Orthorhombic ZnSnO2 from first principles

This crystal was built from CdSnO2 (Pmm2; itself made from SnO by substitution) by replacing Cd by Zn.

Method
Structure relaxed by PBE+D3(BJ) in the program GPAW. Also run on that structure: the hybrid HSE06@PBE (GPAW) and PBE+D3(BJ)+U (VASP; U = 5 eV on Zn d).

Computing times, on virtual CPUs of a shared server
Method | k-points | One run
PBE+D3(BJ) (GPAW) | 5×5×3 | 4.2 min on 8 CPUs
PBE+D3(BJ)+U (VASP) | 5×5×3 | not given
r2SCAN+D3(BJ) (VASP) | 5×5×3 | not given
HSE06@PBE (GPAW) | 3×3×2 | 6.1 min on 6 CPUs
One run is the wall time to compute the 16-atom cell from scratch, at fixed geometry with those k-points, plus any analysis of its bands, orbitals and charges, which differs between methods.

A machine-learned potential finds that this structure, once disturbed, distorts and gains at least 96 meV per atom. The HSE06@PBE k-mesh misses a band edge, which was reached by a step of 0.17 eV along the PBE+D3(BJ) bands.

Structure
data_ZnSnO2
_symmetry_space_group_name_H-M 'Pmm2'
_symmetry_Int_Tables_number 25
_cell_length_a 5.499
_cell_length_b 5.521
_cell_length_c 8.621
_cell_angle_alpha 90
_cell_angle_beta 90
_cell_angle_gamma 90
loop_
_atom_site_label
_atom_site_fract_x
_atom_site_fract_y
_atom_site_fract_z
O1 0.2495 0.2454 0.9916
O2 0.2517 0.2529 0.5238
Zn1 0.5 0.5 0.9468
Zn2 0 0.5 0.584
Zn3 0 0.5 0.0474
Zn4 0.5 0 0.5813
Sn1 0.5 0.5 0.3949
Sn2 0 0 0.864
Sn3 0 0 0.3956
Sn4 0.5 0 0.1244

Properties
Band gap (eV): PBE+D3(BJ) gives 1.28, HSE06@PBE gives 1.95, PBE+D3(BJ)+U gives 1.28
Formation energy (eV/atom): PBE+D3(BJ) gives −1.149
Volume per atom (Å³): PBE+D3(BJ) gives 16.36
Harmonic-mean electron mass (m_e): PBE+D3(BJ)+U gives 0.611

In PBE+D3(BJ) the valence edge is mainly Sn s and O p.

Stability
At 0 K, the machine-learned potential SevenNet-l3i5+D3(BJ) finds it unstable, with imaginary vibration in a supercell of 64 atoms (down to 33i cm⁻¹).